Relaxed structures: Ge3N4

In Ge3N4, every N atom was replaced by P or As. Each began in the structure of Ge3N4, and the atoms and the lattice relaxed within its symmetry.

Ge3P4 (Fd-3m), relaxed in PBEsol (GPAW):
{"group": "Fd-3m", "origin": 2, "cell": {"a": 10.241}, "sites": [["Ge", "8a", 0.125, 0.125, 0.125], ["Ge", "16d", 0, 0, 0.5], ["P", "32e", 0.0088, 0.0088, 0.7412]]}
